MgGa2SnN4 (Pm)

The starting structure is that of InGaN2 (P3m1), with In replaced by equal parts of Mg and Sn in one ordered arrangement.

Method
The geometry is from PBEsol (our DFT code, 420 eV cutoff) under symmetry constraints. Single-point runs followed with the hybrid HSE06@PBE (GPAW). Values from the machine-learned potential MACE-MPA-0 follow a separate relaxation.

Computing times, on virtual CPUs of a shared Intel Xeon (Granite Rapids) server
Method | k-points | One run
PBEsol (our DFT code) | 5×8×4 | 53 s on 1 CPU
rSCAN (VASP) | 5×8×4 | not given
HSE06@PBE (GPAW) | 3×4×3 | not given
MACE-MPA-0 | n/a | under 1 s on 1 CPU
One run is the wall time to compute the 8-atom cell from scratch, at fixed geometry with those k-points, plus any analysis of its bands, orbitals and charges, which differs between methods.

Properties
Property | PBEsol | HSE06@PBE | MACE-MPA-0
Band gap (eV) | 0.88 | 2.15 | n/a
Formation energy (eV/atom) | −0.448 | n/a | −0.418
Volume per atom (Å³) | 12.62 | n/a | 13.06
Bulk modulus (GPa) | 152 | n/a | 127
Harmonic-mean electron mass (m_e) | 0.128 | n/a | n/a
Shear modulus (GPa) | 77 | n/a | 69

In PBEsol the gap is direct; the valence edge is mainly N p; the conduction edge is mainly N s and Ga s. Local-orbital PBEsol in the program SIESTA disagrees on the formation energy, giving −0.593 eV/atom.

Stability
At 0 K, PBEsol finds no imaginary vibration at the zone centre.

Structure
{"space_group": "Pm (No. 6)", "abc_angstrom": [5.349, 3.293, 5.732], "angles": [90, 90.02, 90], "sites": [["N", "1b", 0.8644, 0.5, 0.169], ["N", "1a", 0.3898, 0, 0.0015], ["N", "1a", 0.8674, 0, 0.6648], ["N", "1b", 0.3917, 0.5, 0.5007], ["Mg", "1b", 0.0016, 0.5, 0.5041], ["Ga", "1b", 0.4974, 0.5, 0.1775], ["Ga", "1a", 0.5082, 0, 0.6574], ["Sn", "1a", 0.9962, 0, 0.9916]]}